MnInAlO4 (Imma)

The starting structure is that of FeCrAlO4 (Imma), with Fe replaced by Mn, and Cr replaced by In.

Method
VASP relaxed the atoms and the lattice in PBE+U, with PBE PAW potentials (O, Al, Mn_pv, In_d), a 520 eV cutoff, Gaussian smearing of 0.05 eV, U = 3.9 eV on Mn d and 5×5×5 k-points along the computed cell's own vectors. r2SCAN was run once at that geometry, with no U, from the same starting spins. The spins are collinear and spin–orbit coupling is left out, so no moment has an orbital part. An atom's moment is the part within a sphere round it, so the atoms' moments needn't add up to the cell's. In a test, such moments on V to Ni lay typically 0.2 to 0.4 μB from measured ordered moments. In a test, a search of spin orders like the one below ended with antiparallel spins for three in four known antiferromagnets, and with parallel ones for seven in eight ferromagnets.

Computing times, on virtual CPUs of a shared Intel Xeon server
Method | k-points | Work | Runs | Total CPU time
PBE+U (VASP) | 5×5×5 | 1 cell of 14 atoms, relaxed | 7 | 1.9 h
r2SCAN (VASP) | 5×5×5 | 1 cell of 14 atoms, fixed geometry | 1 | 18 min
A total includes any relaxation, mostly from another method's geometry, and further runs for band edges, spin states, other properties or references, whose cells and meshes can differ.

The PBE+U formation energy is against the pure elements, each relaxed by the same method but with no U on Mn. It includes the fitted corrections of Wang et al. (2021) that the Materials Project uses: −0.687 eV for each O and −1.668 eV for each Mn. In a test on known compounds, such values lay typically 0.05 eV per atom from measured enthalpies, and over 0.18 in one case of ten. It doesn't show whether the crystal is stable against other compounds.

Structure
The crystal is orthorhombic (Imma). Its 14-atom cell in JSON:
{"lattice_angstrom": [[-3.0037, 3.1577, 4.3999], [3.0037, -3.1577, 4.3999], [3.0037, 3.1577, -4.3999]], "species": ["O", "O", "O", "O", "O", "O", "O", "O", "Al", "Al", "Mn", "Mn", "In", "In"], "fractional": [[0.7797, 0.7863, 0.5066], [0.7797, 0.2731, 0.9934], [0.2203, 0.2137, 0.4934], [0.2203, 0.7269, 0.0066], [0.789, 0.2482, 0.5408], [0.2073, 0.2482, 0.9592], [0.211, 0.7518, 0.4592], [0.7927, 0.7518, 0.0408], [0.0, 0.5, 0.0], [0.0, 0.0, 0.5], [0.3771, 0.6271, 0.75], [0.6229, 0.3729, 0.25], [0.0, 0.0, 0.0], [0.5, 0.0, 0.5]]}

Spin moments in μB, in the same order of atoms:
PBE+U: −0.02 −0.02 0.02 0.02 −0.01 −0.01 0.01 0.01 0.00 0.00 4.59 −4.59 0.00 0.00
r2SCAN: −0.04 −0.04 0.04 0.04 −0.03 −0.03 0.03 0.03 0.00 0.00 4.49 −4.49 0.00 0.00

Results
Property | Method and value
Net spin moment of the 14-atom cell | PBE+U gives 0.00 μB, r2SCAN gives 0.00 μB
Formation energy | PBE+U gives −2.474 eV/atom
Volume | PBE+U gives 11.92 Å³ per atom

In PBE+U the state given has antiparallel spins that cancel, and a gap at the computed k-points. Its spins started with sizes of 5 μB on Mn. The crystal was first relaxed from a start with parallel spins, and two other patterns of signs were then tried at that geometry. The lower lay 14 meV per atom of Mn below the first state, so it was relaxed in its turn and is the one given. The first had parallel spins, with a net moment of 10.00 μB for this cell. An order that wasn't tried may lie lower. The relaxation kept the symmetry of the atoms and their starting spins. Any distortions of under 0.02 Å were then averaged out.